Relaxed structures: Fe3CoN4

In Fe3CoN4, every Co atom was replaced by Mn or Ni. Each began in the structure of Fe3CoN4, and the atoms and the lattice relaxed within its symmetry.

Fe3CoN4 (P-43m), relaxed in PBEsol (GPAW):
{"group": "P-43m", "cell": {"a": 4.203}, "sites": [["Co", "1b", 0.5, 0.5, 0.5], ["Fe", "3d", 0, 0, 0.5], ["N", "4e", 0.247, 0.247, 0.753]]}

Fe3CoN4 (P-43m), relaxed in AM05 (VASP):
{"group": "P-43m", "cell": {"a": 4.184}, "sites": [["Co", "1b", 0.5, 0.5, 0.5], ["Fe", "3d", 0, 0, 0.5], ["N", "4e", 0.2469, 0.2469, 0.7531]]}

Fe3CoN4 (P-43m), relaxed in rSCAN (VASP):
{"group": "P-43m", "cell": {"a": 4.205}, "sites": [["Co", "1b", 0.5, 0.5, 0.5], ["Fe", "3d", 0, 0, 0.5], ["N", "4e", 0.2463, 0.2463, 0.7537]]}

MnFe3N4 (P-43m), spin-polarized, relaxed in PBEsol (GPAW):
{"group": "P-43m", "cell": {"a": 4.207}, "sites": [["Fe", "3d", 0, 0, 0.5], ["Mn", "1b", 0.5, 0.5, 0.5], ["N", "4e", 0.2522, 0.2522, 0.7478]]}

MnFe3N4 (P-43m), spin-polarized, relaxed in AM05 (VASP):
{"group": "P-43m", "cell": {"a": 4.189}, "sites": [["Fe", "3d", 0, 0, 0.5], ["Mn", "1b", 0.5, 0.5, 0.5], ["N", "4e", 0.2515, 0.2515, 0.7485]]}

Fe3NiN4 (P-43m), relaxed in PBEsol (GPAW):
{"group": "P-43m", "cell": {"a": 4.22}, "sites": [["Fe", "3d", 0, 0, 0.5], ["N", "4e", 0.2424, 0.2424, 0.7576], ["Ni", "1b", 0.5, 0.5, 0.5]]}

Fe3NiN4 (P-43m), relaxed in AM05 (VASP):
{"group": "P-43m", "cell": {"a": 4.203}, "sites": [["Fe", "3d", 0, 0, 0.5], ["N", "4e", 0.2417, 0.2417, 0.7583], ["Ni", "1b", 0.5, 0.5, 0.5]]}

Fe3NiN4 (P-43m), relaxed in rSCAN (VASP):
{"group": "P-43m", "cell": {"a": 4.223}, "sites": [["Fe", "3d", 0, 0, 0.5], ["N", "4e", 0.2415, 0.2415, 0.7585], ["Ni", "1b", 0.5, 0.5, 0.5]]}
